Relaxed structures: MnFePt3Ni3

Biaxial strain was applied to MnFePt3Ni3 in the (001) plane. Positive strain is tensile. The atoms and the rest of the lattice relaxed, so that the only stress is the imposed one.

MnFePt3Ni3 (P-4m2), -3% biaxial strain in the (001) plane, spin-polarized, relaxed in PBE (VASP):
{"group": "P-4m2", "cell": {"a": 3.636, "c": 7.803}, "sites": [["Fe", "1d", 0, 0, 0.5], ["Mn", "1a", 0, 0, 0], ["Ni", "1c", 0.5, 0.5, 0.5], ["Ni", "2g", 0, 0.5, 0.7379], ["Pt", "1b", 0.5, 0.5, 0], ["Pt", "2g", 0, 0.5, 0.2639]]}

MnFePt3Ni3 (P-4m2), -3% biaxial strain in the (001) plane, spin-polarized, relaxed in r2SCAN (VASP):
{"group": "P-4m2", "cell": {"a": 3.617, "c": 7.756}, "sites": [["Fe", "1d", 0, 0, 0.5], ["Mn", "1a", 0, 0, 0], ["Ni", "1c", 0.5, 0.5, 0.5], ["Ni", "2g", 0, 0.5, 0.7365], ["Pt", "1b", 0.5, 0.5, 0], ["Pt", "2g", 0, 0.5, 0.2652]]}

MnFePt3Ni3 (P-4m2), -1.5% biaxial strain in the (001) plane, spin-polarized, relaxed in PBE (VASP):
{"group": "P-4m2", "cell": {"a": 3.692, "c": 7.68}, "sites": [["Fe", "1d", 0, 0, 0.5], ["Mn", "1a", 0, 0, 0], ["Ni", "1c", 0.5, 0.5, 0.5], ["Ni", "2g", 0, 0.5, 0.7374], ["Pt", "1b", 0.5, 0.5, 0], ["Pt", "2g", 0, 0.5, 0.2643]]}

MnFePt3Ni3 (P-4m2), -1.5% biaxial strain in the (001) plane, spin-polarized, relaxed in r2SCAN (VASP):
{"group": "P-4m2", "cell": {"a": 3.673, "c": 7.636}, "sites": [["Fe", "1d", 0, 0, 0.5], ["Mn", "1a", 0, 0, 0], ["Ni", "1c", 0.5, 0.5, 0.5], ["Ni", "2g", 0, 0.5, 0.7363], ["Pt", "1b", 0.5, 0.5, 0], ["Pt", "2g", 0, 0.5, 0.2656]]}

MnFePt3Ni3 (P-4m2), +1.5% biaxial strain in the (001) plane, spin-polarized, relaxed in PBE (VASP):
{"group": "P-4m2", "cell": {"a": 3.804, "c": 7.431}, "sites": [["Fe", "1d", 0, 0, 0.5], ["Mn", "1a", 0, 0, 0], ["Ni", "1c", 0.5, 0.5, 0.5], ["Ni", "2g", 0, 0.5, 0.7365], ["Pt", "1b", 0.5, 0.5, 0], ["Pt", "2g", 0, 0.5, 0.2654]]}

MnFePt3Ni3 (P-4m2), +1.5% biaxial strain in the (001) plane, spin-polarized, relaxed in r2SCAN (VASP):
{"group": "P-4m2", "cell": {"a": 3.785, "c": 7.384}, "sites": [["Fe", "1d", 0, 0, 0.5], ["Mn", "1a", 0, 0, 0], ["Ni", "1c", 0.5, 0.5, 0.5], ["Ni", "2g", 0, 0.5, 0.7355], ["Pt", "1b", 0.5, 0.5, 0], ["Pt", "2g", 0, 0.5, 0.2669]]}

MnFePt3Ni3 (P-4m2), +3% biaxial strain in the (001) plane, spin-polarized, relaxed in PBE (VASP):
{"group": "P-4m2", "cell": {"a": 3.861, "c": 7.303}, "sites": [["Fe", "1d", 0, 0, 0.5], ["Mn", "1a", 0, 0, 0], ["Ni", "1c", 0.5, 0.5, 0.5], ["Ni", "2g", 0, 0.5, 0.7359], ["Pt", "1b", 0.5, 0.5, 0], ["Pt", "2g", 0, 0.5, 0.266]]}

MnFePt3Ni3 (P-4m2), +3% biaxial strain in the (001) plane, spin-polarized, relaxed in r2SCAN (VASP):
{"group": "P-4m2", "cell": {"a": 3.841, "c": 7.254}, "sites": [["Fe", "1d", 0, 0, 0.5], ["Mn", "1a", 0, 0, 0], ["Ni", "1c", 0.5, 0.5, 0.5], ["Ni", "2g", 0, 0.5, 0.7349], ["Pt", "1b", 0.5, 0.5, 0], ["Pt", "2g", 0, 0.5, 0.2677]]}

MnFePt3Ni3 (P-4m2), +3% biaxial strain in the (001) plane, other dimensions held, spin-polarized, relaxed in PBE (VASP):
{"group": "P-4m2", "cell": {"a": 3.861, "c": 7.556}, "sites": [["Fe", "1d", 0, 0, 0.5], ["Mn", "1a", 0, 0, 0], ["Ni", "1c", 0.5, 0.5, 0.5], ["Ni", "2g", 0, 0.5, 0.7362], ["Pt", "1b", 0.5, 0.5, 0], ["Pt", "2g", 0, 0.5, 0.2658]]}

MnFePt3Ni3 (P-4m2), +3% biaxial strain in the (001) plane, other dimensions held, spin-polarized, relaxed in r2SCAN (VASP):
{"group": "P-4m2", "cell": {"a": 3.841, "c": 7.512}, "sites": [["Fe", "1d", 0, 0, 0.5], ["Mn", "1a", 0, 0, 0], ["Ni", "1c", 0.5, 0.5, 0.5], ["Ni", "2g", 0, 0.5, 0.7352], ["Pt", "1b", 0.5, 0.5, 0], ["Pt", "2g", 0, 0.5, 0.2675]]}
